Relaxed structures: PbSi4C

A uniaxial stress strained PbSi4C along [010]. Positive strain is tensile. Indices refer to the conventional cell of the ordered crystal (Imm2). The atoms and the rest of the lattice relaxed, so that the only stress is the imposed one.

PbSi4C (Imm2), relaxed in LDA (VASP):
{"group": "Imm2", "cell": {"a": 3.431, "b": 3.868, "c": 16.935}, "sites": [["C", "2a", 0, 0, 0.1456], ["Pb", "2b", 0, 0.5, 0.2258], ["Si", "2a", 0, 0, 0.513], ["Si", "2a", 0, 0, 0.8502], ["Si", "2b", 0, 0.5, 0.5914], ["Si", "2b", 0, 0.5, 0.924]]}

PbSi4C (Imm2), relaxed in mBEEF (VASP):
{"group": "Imm2", "cell": {"a": 3.454, "b": 3.877, "c": 17.042}, "sites": [["C", "2b", 0, 0.5, 0.1447], ["Pb", "2a", 0, 0, 0.2266], ["Si", "2a", 0, 0, 0.5906], ["Si", "2a", 0, 0, 0.9246], ["Si", "2b", 0, 0.5, 0.5123], ["Si", "2b", 0, 0.5, 0.8511]]}

PbSi4C (Imm2), relaxed in r2SCAN+SOC (our DFT code):
{"group": "Imm2", "cell": {"a": 3.468, "b": 3.887, "c": 17.079}, "sites": [["C", "2b", 0, 0.5, 0.1449], ["Pb", "2a", 0, 0, 0.2267], ["Si", "2a", 0, 0, 0.5909], ["Si", "2a", 0, 0, 0.9245], ["Si", "2b", 0, 0.5, 0.5125], ["Si", "2b", 0, 0.5, 0.8506]]}

PbSi4C (Imm2), relaxed in HISS (our DFT code):
{"group": "Imm2", "cell": {"a": 3.418, "b": 3.869, "c": 17.084}, "sites": [["C", "2b", 0, 0.5, 0.1457], ["Pb", "2a", 0, 0, 0.2247], ["Si", "2a", 0, 0, 0.5909], ["Si", "2a", 0, 0, 0.9246], ["Si", "2b", 0, 0.5, 0.5128], ["Si", "2b", 0, 0.5, 0.8513]]}

PbSi4C (Imm2), relaxed in optB88-vdW (SIESTA):
{"group": "Imm2", "cell": {"a": 3.515, "b": 3.942, "c": 17.496}, "sites": [["C", "2a", 0, 0, 0.1434], ["Pb", "2b", 0, 0.5, 0.2267], ["Si", "2a", 0, 0, 0.5126], ["Si", "2a", 0, 0, 0.8515], ["Si", "2b", 0, 0.5, 0.5902], ["Si", "2b", 0, 0.5, 0.9256]]}

PbSi4C (Imm2), -1.2% uniaxial strain along [010], relaxed in r2SCAN (our DFT code) (doubtful: the k-mesh, or the interpolation on it, may be too coarse):
{"group": "Imm2", "cell": {"a": 3.471, "b": 3.842, "c": 17.231}, "sites": [["C", "2b", 0, 0.5, 0.1442], ["Pb", "2a", 0, 0, 0.2269], ["Si", "2a", 0, 0, 0.5909], ["Si", "2a", 0, 0, 0.9251], ["Si", "2b", 0, 0.5, 0.5122], ["Si", "2b", 0, 0.5, 0.8508]]}

PbSi4C (Imm2), -1.2% uniaxial strain along [010], relaxed in PBEsol (our DFT code):
{"group": "Imm2", "cell": {"a": 3.449, "b": 3.842, "c": 17.14}, "sites": [["C", "2a", 0, 0, 0.1449], ["Pb", "2b", 0, 0.5, 0.2262], ["Si", "2a", 0, 0, 0.5127], ["Si", "2a", 0, 0, 0.8502], ["Si", "2b", 0, 0.5, 0.5914], ["Si", "2b", 0, 0.5, 0.9246]]}

PbSi4C (Imm2), -1.2% uniaxial strain along [010], relaxed in LDA (VASP):
{"group": "Imm2", "cell": {"a": 3.434, "b": 3.822, "c": 17.048}, "sites": [["C", "2a", 0, 0, 0.1453], ["Pb", "2b", 0, 0.5, 0.2262], ["Si", "2a", 0, 0, 0.5126], ["Si", "2a", 0, 0, 0.8498], ["Si", "2b", 0, 0.5, 0.5916], ["Si", "2b", 0, 0.5, 0.9244]]}

PbSi4C (Imm2), -1.2% uniaxial strain along [010], relaxed in mBEEF (VASP):
{"group": "Imm2", "cell": {"a": 3.456, "b": 3.83, "c": 17.139}, "sites": [["C", "2a", 0, 0, 0.1445], ["Pb", "2b", 0, 0.5, 0.2271], ["Si", "2a", 0, 0, 0.512], ["Si", "2a", 0, 0, 0.8508], ["Si", "2b", 0, 0.5, 0.5907], ["Si", "2b", 0, 0.5, 0.9249]]}

PbSi4C (Imm2), -1.2% uniaxial strain along [010], relaxed in r2SCAN+SOC (our DFT code):
{"group": "Imm2", "cell": {"a": 3.472, "b": 3.84, "c": 17.179}, "sites": [["C", "2a", 0, 0, 0.1447], ["Pb", "2b", 0, 0.5, 0.2271], ["Si", "2a", 0, 0, 0.5121], ["Si", "2a", 0, 0, 0.8503], ["Si", "2b", 0, 0.5, 0.5911], ["Si", "2b", 0, 0.5, 0.9248]]}

PbSi4C (Imm2), -1.2% uniaxial strain along [010], relaxed in HSE06 (our DFT code):
{"group": "Imm2", "cell": {"a": 3.428, "b": 3.845, "c": 17.331}, "sites": [["C", "2b", 0, 0.5, 0.1443], ["Pb", "2a", 0, 0, 0.2251], ["Si", "2a", 0, 0, 0.5907], ["Si", "2a", 0, 0, 0.9253], ["Si", "2b", 0, 0.5, 0.5127], ["Si", "2b", 0, 0.5, 0.8519]]}

PbSi4C (Imm2), -1.2% uniaxial strain along [010], relaxed in HISS (our DFT code):
{"group": "Imm2", "cell": {"a": 3.425, "b": 3.823, "c": 17.165}, "sites": [["C", "2a", 0, 0, 0.1455], ["Pb", "2b", 0, 0.5, 0.2253], ["Si", "2a", 0, 0, 0.5125], ["Si", "2a", 0, 0, 0.8509], ["Si", "2b", 0, 0.5, 0.5911], ["Si", "2b", 0, 0.5, 0.9249]]}

PbSi4C (Imm2), -1.2% uniaxial strain along [010], relaxed in optB88-vdW (SIESTA):
{"group": "Imm2", "cell": {"a": 3.517, "b": 3.894, "c": 17.587}, "sites": [["C", "2a", 0, 0, 0.1433], ["Pb", "2b", 0, 0.5, 0.2271], ["Si", "2a", 0, 0, 0.5122], ["Si", "2a", 0, 0, 0.8512], ["Si", "2b", 0, 0.5, 0.5904], ["Si", "2b", 0, 0.5, 0.9258]]}

PbSi4C (Imm2), -2.4% uniaxial strain along [010], relaxed in r2SCAN (our DFT code) (doubtful: the k-mesh, or the interpolation on it, may be too coarse):
{"group": "Imm2", "cell": {"a": 3.473, "b": 3.796, "c": 17.32}, "sites": [["C", "2a", 0, 0, 0.1441], ["Pb", "2b", 0, 0.5, 0.2273], ["Si", "2a", 0, 0, 0.5118], ["Si", "2a", 0, 0, 0.8504], ["Si", "2b", 0, 0.5, 0.591], ["Si", "2b", 0, 0.5, 0.9253]]}

PbSi4C (Imm2), -2.4% uniaxial strain along [010], relaxed in PBEsol (our DFT code):
{"group": "Imm2", "cell": {"a": 3.452, "b": 3.796, "c": 17.251}, "sites": [["C", "2a", 0, 0, 0.1447], ["Pb", "2b", 0, 0.5, 0.2266], ["Si", "2a", 0, 0, 0.5123], ["Si", "2a", 0, 0, 0.8499], ["Si", "2b", 0, 0.5, 0.5916], ["Si", "2b", 0, 0.5, 0.925]]}

PbSi4C (Imm2), -2.4% uniaxial strain along [010], relaxed in LDA (VASP):
{"group": "Imm2", "cell": {"a": 3.436, "b": 3.775, "c": 17.155}, "sites": [["C", "2b", 0, 0.5, 0.1451], ["Pb", "2a", 0, 0, 0.2266], ["Si", "2a", 0, 0, 0.5918], ["Si", "2a", 0, 0, 0.9247], ["Si", "2b", 0, 0.5, 0.5123], ["Si", "2b", 0, 0.5, 0.8495]]}

PbSi4C (Imm2), -2.4% uniaxial strain along [010], relaxed in mBEEF (VASP):
{"group": "Imm2", "cell": {"a": 3.458, "b": 3.784, "c": 17.224}, "sites": [["C", "2a", 0, 0, 0.1444], ["Pb", "2b", 0, 0.5, 0.2275], ["Si", "2a", 0, 0, 0.5116], ["Si", "2a", 0, 0, 0.8505], ["Si", "2b", 0, 0.5, 0.5909], ["Si", "2b", 0, 0.5, 0.9251]]}

PbSi4C (Imm2), -2.4% uniaxial strain along [010], relaxed in r2SCAN+SOC (our DFT code):
{"group": "Imm2", "cell": {"a": 3.475, "b": 3.793, "c": 17.264}, "sites": [["C", "2b", 0, 0.5, 0.1446], ["Pb", "2a", 0, 0, 0.2275], ["Si", "2a", 0, 0, 0.5912], ["Si", "2a", 0, 0, 0.925], ["Si", "2b", 0, 0.5, 0.5118], ["Si", "2b", 0, 0.5, 0.8499]]}

PbSi4C (Imm2), -2.4% uniaxial strain along [010], relaxed in HSE06 (our DFT code):
{"group": "Imm2", "cell": {"a": 3.43, "b": 3.798, "c": 17.421}, "sites": [["C", "2b", 0, 0.5, 0.1442], ["Pb", "2a", 0, 0, 0.2255], ["Si", "2a", 0, 0, 0.5909], ["Si", "2a", 0, 0, 0.9256], ["Si", "2b", 0, 0.5, 0.5123], ["Si", "2b", 0, 0.5, 0.8515]]}

PbSi4C (Imm2), -2.4% uniaxial strain along [010], relaxed in HISS (our DFT code):
{"group": "Imm2", "cell": {"a": 3.434, "b": 3.777, "c": 17.227}, "sites": [["C", "2a", 0, 0, 0.1454], ["Pb", "2b", 0, 0.5, 0.2259], ["Si", "2a", 0, 0, 0.512], ["Si", "2a", 0, 0, 0.8503], ["Si", "2b", 0, 0.5, 0.5913], ["Si", "2b", 0, 0.5, 0.925]]}

PbSi4C (Imm2), -2.4% uniaxial strain along [010], relaxed in optB88-vdW (SIESTA):
{"group": "Imm2", "cell": {"a": 3.519, "b": 3.847, "c": 17.672}, "sites": [["C", "2b", 0, 0.5, 0.1433], ["Pb", "2a", 0, 0, 0.2275], ["Si", "2a", 0, 0, 0.5905], ["Si", "2a", 0, 0, 0.926], ["Si", "2b", 0, 0.5, 0.5119], ["Si", "2b", 0, 0.5, 0.8509]]}

PbSi4C (Imm2), -3.6% uniaxial strain along [010], relaxed in r2SCAN (our DFT code) (doubtful: the k-mesh, or the interpolation on it, may be too coarse):
{"group": "Imm2", "cell": {"a": 3.475, "b": 3.749, "c": 17.402}, "sites": [["C", "2b", 0, 0.5, 0.1441], ["Pb", "2a", 0, 0, 0.2277], ["Si", "2a", 0, 0, 0.5912], ["Si", "2a", 0, 0, 0.9255], ["Si", "2b", 0, 0.5, 0.5114], ["Si", "2b", 0, 0.5, 0.8501]]}

PbSi4C (Imm2), -3.6% uniaxial strain along [010], relaxed in PBEsol (our DFT code):
{"group": "Imm2", "cell": {"a": 3.453, "b": 3.749, "c": 17.349}, "sites": [["C", "2b", 0, 0.5, 0.1446], ["Pb", "2a", 0, 0, 0.227], ["Si", "2a", 0, 0, 0.5918], ["Si", "2a", 0, 0, 0.9252], ["Si", "2b", 0, 0.5, 0.5119], ["Si", "2b", 0, 0.5, 0.8495]]}

PbSi4C (Imm2), -3.6% uniaxial strain along [010], relaxed in LDA (VASP):
{"group": "Imm2", "cell": {"a": 3.438, "b": 3.729, "c": 17.251}, "sites": [["C", "2b", 0, 0.5, 0.145], ["Pb", "2a", 0, 0, 0.227], ["Si", "2a", 0, 0, 0.592], ["Si", "2a", 0, 0, 0.925], ["Si", "2b", 0, 0.5, 0.5119], ["Si", "2b", 0, 0.5, 0.8491]]}

PbSi4C (Imm2), -3.6% uniaxial strain along [010], relaxed in mBEEF (VASP):
{"group": "Imm2", "cell": {"a": 3.461, "b": 3.737, "c": 17.305}, "sites": [["C", "2a", 0, 0, 0.1443], ["Pb", "2b", 0, 0.5, 0.2279], ["Si", "2a", 0, 0, 0.5113], ["Si", "2a", 0, 0, 0.8501], ["Si", "2b", 0, 0.5, 0.591], ["Si", "2b", 0, 0.5, 0.9254]]}

PbSi4C (Imm2), -3.6% uniaxial strain along [010], relaxed in r2SCAN+SOC (our DFT code):
{"group": "Imm2", "cell": {"a": 3.478, "b": 3.747, "c": 17.341}, "sites": [["C", "2a", 0, 0, 0.1446], ["Pb", "2b", 0, 0.5, 0.2279], ["Si", "2a", 0, 0, 0.5114], ["Si", "2a", 0, 0, 0.8495], ["Si", "2b", 0, 0.5, 0.5914], ["Si", "2b", 0, 0.5, 0.9252]]}

PbSi4C (Imm2), -3.6% uniaxial strain along [010], relaxed in HSE06 (our DFT code):
{"group": "Imm2", "cell": {"a": 3.432, "b": 3.751, "c": 17.507}, "sites": [["C", "2a", 0, 0, 0.1441], ["Pb", "2b", 0, 0.5, 0.2259], ["Si", "2a", 0, 0, 0.512], ["Si", "2a", 0, 0, 0.8512], ["Si", "2b", 0, 0.5, 0.591], ["Si", "2b", 0, 0.5, 0.9258]]}

PbSi4C (Imm2), -3.6% uniaxial strain along [010], relaxed in HISS (our DFT code):
{"group": "Imm2", "cell": {"a": 3.575, "b": 3.73, "c": 16.623}, "sites": [["C", "2a", 0, 0, 0.1485], ["Pb", "2b", 0, 0.5, 0.2304], ["Si", "2a", 0, 0, 0.5102], ["Si", "2a", 0, 0, 0.844], ["Si", "2b", 0, 0.5, 0.5931], ["Si", "2b", 0, 0.5, 0.9237]]}

PbSi4C (Imm2), -3.6% uniaxial strain along [010], relaxed in optB88-vdW (SIESTA):
{"group": "Imm2", "cell": {"a": 3.521, "b": 3.8, "c": 17.759}, "sites": [["C", "2b", 0, 0.5, 0.1432], ["Pb", "2a", 0, 0, 0.2278], ["Si", "2a", 0, 0, 0.5907], ["Si", "2a", 0, 0, 0.9262], ["Si", "2b", 0, 0.5, 0.5115], ["Si", "2b", 0, 0.5, 0.8505]]}

PbSi4C (Imm2), -3.6% uniaxial strain along [010], other dimensions held, relaxed in r2SCAN (our DFT code) (doubtful: the k-mesh, or the interpolation on it, may be too coarse):
{"group": "Imm2", "cell": {"a": 3.469, "b": 3.749, "c": 17.126}, "sites": [["C", "2b", 0, 0.5, 0.1446], ["Pb", "2a", 0, 0, 0.2277], ["Si", "2a", 0, 0, 0.5915], ["Si", "2a", 0, 0, 0.9251], ["Si", "2b", 0, 0.5, 0.5117], ["Si", "2b", 0, 0.5, 0.8495]]}

PbSi4C (Imm2), -3.6% uniaxial strain along [010], other dimensions held, relaxed in PBEsol (our DFT code):
{"group": "Imm2", "cell": {"a": 3.447, "b": 3.749, "c": 17.028}, "sites": [["C", "2b", 0, 0.5, 0.1452], ["Pb", "2a", 0, 0, 0.2268], ["Si", "2a", 0, 0, 0.592], ["Si", "2a", 0, 0, 0.9248], ["Si", "2b", 0, 0.5, 0.5122], ["Si", "2b", 0, 0.5, 0.8491]]}

PbSi4C (Imm2), -3.6% uniaxial strain along [010], other dimensions held, relaxed in LDA (VASP):
{"group": "Imm2", "cell": {"a": 3.431, "b": 3.729, "c": 16.936}, "sites": [["C", "2b", 0, 0.5, 0.1456], ["Pb", "2a", 0, 0, 0.2269], ["Si", "2a", 0, 0, 0.5922], ["Si", "2a", 0, 0, 0.9246], ["Si", "2b", 0, 0.5, 0.5121], ["Si", "2b", 0, 0.5, 0.8487]]}

PbSi4C (Imm2), -3.6% uniaxial strain along [010], other dimensions held, relaxed in mBEEF (VASP):
{"group": "Imm2", "cell": {"a": 3.454, "b": 3.737, "c": 17.043}, "sites": [["C", "2a", 0, 0, 0.1449], ["Pb", "2b", 0, 0.5, 0.2278], ["Si", "2a", 0, 0, 0.5115], ["Si", "2a", 0, 0, 0.8496], ["Si", "2b", 0, 0.5, 0.5913], ["Si", "2b", 0, 0.5, 0.9249]]}

PbSi4C (Imm2), -3.6% uniaxial strain along [010], other dimensions held, relaxed in r2SCAN+SOC (our DFT code):
{"group": "Imm2", "cell": {"a": 3.469, "b": 3.747, "c": 17.079}, "sites": [["C", "2a", 0, 0, 0.1451], ["Pb", "2b", 0, 0.5, 0.2279], ["Si", "2a", 0, 0, 0.5116], ["Si", "2a", 0, 0, 0.8489], ["Si", "2b", 0, 0.5, 0.5917], ["Si", "2b", 0, 0.5, 0.9247]]}

PbSi4C (Imm2), -3.6% uniaxial strain along [010], other dimensions held, relaxed in HSE06 (our DFT code):
{"group": "Imm2", "cell": {"a": 3.425, "b": 3.751, "c": 17.218}, "sites": [["C", "2b", 0, 0.5, 0.1449], ["Pb", "2a", 0, 0, 0.226], ["Si", "2a", 0, 0, 0.5913], ["Si", "2a", 0, 0, 0.9252], ["Si", "2b", 0, 0.5, 0.5122], ["Si", "2b", 0, 0.5, 0.8505]]}

PbSi4C (Imm2), -3.6% uniaxial strain along [010], other dimensions held, relaxed in HISS (our DFT code):
{"group": "Imm2", "cell": {"a": 3.417, "b": 3.73, "c": 17.086}, "sites": [["C", "2a", 0, 0, 0.1463], ["Pb", "2b", 0, 0.5, 0.2268], ["Si", "2a", 0, 0, 0.5118], ["Si", "2a", 0, 0, 0.8489], ["Si", "2b", 0, 0.5, 0.5918], ["Si", "2b", 0, 0.5, 0.9244]]}

PbSi4C (Imm2), -3.6% uniaxial strain along [010], other dimensions held, relaxed in optB88-vdW (SIESTA):
{"group": "Imm2", "cell": {"a": 3.515, "b": 3.8, "c": 17.495}, "sites": [["C", "2b", 0, 0.5, 0.1436], ["Pb", "2a", 0, 0, 0.2277], ["Si", "2a", 0, 0, 0.5909], ["Si", "2a", 0, 0, 0.9258], ["Si", "2b", 0, 0.5, 0.5117], ["Si", "2b", 0, 0.5, 0.8501]]}
